Trigonal Au2AsCl from first principles

This crystal was built from Ag2PCl (R3m; itself made from AgSe by substitution) by replacing Ag by Au, then replacing P by As.

Structure relaxed by PBEsol in the program GPAW. Relaxed separately: PBEsol+D4 (our DFT code).

Computing times, on virtual CPUs of a shared Intel Xeon (Granite Rapids) server
Method | k-points | One run
PBEsol (GPAW) | 11×11×11 | 3.7 min on 8 CPUs
PBEsol+D4 (our DFT code) | 11×11×11 | not given
One run is the wall time to compute the 4-atom cell from scratch, at fixed geometry with those k-points, plus any analysis of its bands, orbitals and charges, which differs between methods.

A machine-learned potential finds that this structure, once disturbed, distorts and gains at least 94 meV per atom. The density of states is a broadened average over interpolated bands, and can be 20% or more from the value at the Fermi level itself. The Fermi velocity is from interpolated bands, which at times puts it 10 to 20% too low.

The crystal is trigonal, R3m (No. 160, hexagonal axes), with a = 3.682 Å, c = 23.543 Å. Its sites are As 3a (0, 0, 0.1169); Cl 3a (0, 0, 0.6105); Au 3a (0, 0, 0.0171), 3a (0, 0, 0.5055).

In PBEsol it is unstable against its elements.

Property | PBEsol | PBEsol+D4
Formation energy (eV/atom) | 0.103 | 0.136
Volume per atom (Å³) | 23.04 | 21.89
Density of states at E_F (states/eV per atom) | 0.31 | 0.31
Mean Fermi velocity (10⁵ m/s) | 5.3 | 5.3

It has no band gap in PBEsol, and the states at the Fermi level are mainly Au d and As p. Local-orbital PBE in the program CP2K disagrees on the volume per atom, giving 24.83 Å³. The machine-learned potential SevenNet-l3i5 has no result, as it relaxes the parent to another structure.